Relaxed structures: Pt5Ag

Films of Pt5Ag were cut with (010) or (100) faces. Each has the bulk's composition, and bare surfaces. The in-plane lattice was held at the bulk's, and all atoms relaxed.

The (010) surface of Pt5Ag (Cmmm), 11.8 Å film, relaxed in r2SCAN:
12
Lattice="3.9136 0 0 0 3.9757 0 0 0 22.9303" pbc="T T F"
Pt 0 0 6.52
Pt 1.957 1.988 6.542
Ag 1.957 0 8.487
Pt 0 1.988 8.479
Pt 1.957 1.988 10.447
Pt 0 0 10.503
Pt 0 1.988 12.428
Pt 1.957 0 12.484
Ag 1.957 1.988 14.444
Pt 0 0 14.451
Pt 1.957 0 16.388
Pt 0 1.988 16.411

The (010) surface of Pt5Ag (Cmmm), 11.8 Å film, relaxed in PBEsol:
12
Lattice="3.9025 0 0 0 3.9489 0 0 0 22.9303" pbc="T T F"
Pt 0 0 6.568
Pt 1.951 1.974 6.586
Ag 1.951 0 8.515
Pt 0 1.974 8.504
Pt 0 0 10.508
Pt 1.951 1.974 10.461
Pt 0 1.974 12.423
Pt 1.951 0 12.469
Pt 0 0 14.427
Ag 1.951 1.974 14.415
Pt 1.951 0 16.344
Pt 0 1.974 16.362

The (100) surface of Pt5Ag (Cmmm), 7.9 Å film, relaxed in r2SCAN:
24
Lattice="11.9656 0 0 0 3.9136 0 0 0 18.9226" pbc="T T F"
Ag 0 1.957 6.186
Pt 2.174 0 6.569
Pt 5.983 0 6.606
Pt 9.791 0 6.569
Pt 4.094 1.957 6.609
Pt 7.872 1.957 6.609
Pt 0 0 8.275
Pt 1.951 1.957 8.386
Pt 10.014 1.957 8.386
Pt 4.013 0 8.585
Pt 7.953 0 8.585
Ag 5.983 1.957 8.603
Pt 1.97 0 10.338
Pt 9.996 0 10.338
Ag 0 1.957 10.32
Pt 4.031 1.957 10.537
Pt 7.934 1.957 10.537
Pt 5.983 0 10.648
Pt 0 0 12.316
Pt 1.889 1.957 12.314
Pt 10.076 1.957 12.314
Pt 3.809 0 12.354
Pt 8.157 0 12.354
Ag 5.983 1.957 12.736

The (100) surface of Pt5Ag (Cmmm), 7.9 Å film, relaxed in PBEsol:
24
Lattice="11.8421 0 0 0 3.9025 0 0 0 18.9226" pbc="T T F"
Ag 0 1.951 6.252
Pt 2.133 0 6.587
Pt 5.921 0 6.609
Pt 9.709 0 6.587
Pt 4.04 1.951 6.615
Pt 7.803 1.951 6.615
Pt 0 0 8.31
Pt 1.943 1.951 8.407
Pt 9.899 1.951 8.407
Pt 3.97 0 8.572
Pt 7.872 0 8.572
Ag 5.921 1.951 8.591
Ag 0 1.951 10.332
Pt 1.951 0 10.351
Pt 9.891 0 10.351
Pt 3.978 1.951 10.515
Pt 7.864 1.951 10.515
Pt 5.921 0 10.612
Pt 0 0 12.314
Pt 3.788 0 12.336
Pt 8.054 0 12.336
Pt 1.881 1.951 12.307
Pt 9.961 1.951 12.307
Ag 5.921 1.951 12.67
